Relaxed structures: V2W3N5

A uniaxial stress strained V2W3N5 along [0001]. Positive strain is tensile. The atoms and the rest of the lattice relaxed, so that the only stress is the imposed one.

V2W3N5 (P-6m2), -1.2% uniaxial strain along [0001], relaxed in PBE (VASP):
{"group": "P-6m2", "cell": {"a": 2.839, "c": 13.848}, "sites": [["N", "1e", "2/3", "1/3", 0], ["N", "2i", "2/3", "1/3", 0.189], ["N", "2i", "2/3", "1/3", 0.3922], ["V", "2g", 0, 0, 0.0935], ["W", "1b", 0, 0, 0.5], ["W", "2g", 0, 0, 0.2905]]}

V2W3N5 (P-6m2), +1.2% uniaxial strain along [0001], relaxed in PBE (VASP):
{"group": "P-6m2", "cell": {"a": 2.823, "c": 14.184}, "sites": [["N", "1e", "2/3", "1/3", 0], ["N", "2i", "2/3", "1/3", 0.1887], ["N", "2i", "2/3", "1/3", 0.3904], ["V", "2g", 0, 0, 0.0932], ["W", "1b", 0, 0, 0.5], ["W", "2g", 0, 0, 0.2898]]}

V2W3N5 (P-6m2), +2.4% uniaxial strain along [0001], relaxed in PBE (VASP):
{"group": "P-6m2", "cell": {"a": 2.816, "c": 14.352}, "sites": [["N", "1e", "2/3", "1/3", 0], ["N", "2i", "2/3", "1/3", 0.1885], ["N", "2i", "2/3", "1/3", 0.3893], ["V", "2g", 0, 0, 0.093], ["W", "1b", 0, 0, 0.5], ["W", "2g", 0, 0, 0.2894]]}

V2W3N5 (P-6m2), +2.4% uniaxial strain along [0001], other dimensions held, relaxed in PBE (VASP):
{"group": "P-6m2", "cell": {"a": 2.83, "c": 14.352}, "sites": [["N", "1e", "2/3", "1/3", 0], ["N", "2i", "2/3", "1/3", 0.189], ["N", "2i", "2/3", "1/3", 0.3895], ["V", "2g", 0, 0, 0.0931], ["W", "1b", 0, 0, 0.5], ["W", "2g", 0, 0, 0.2896]]}
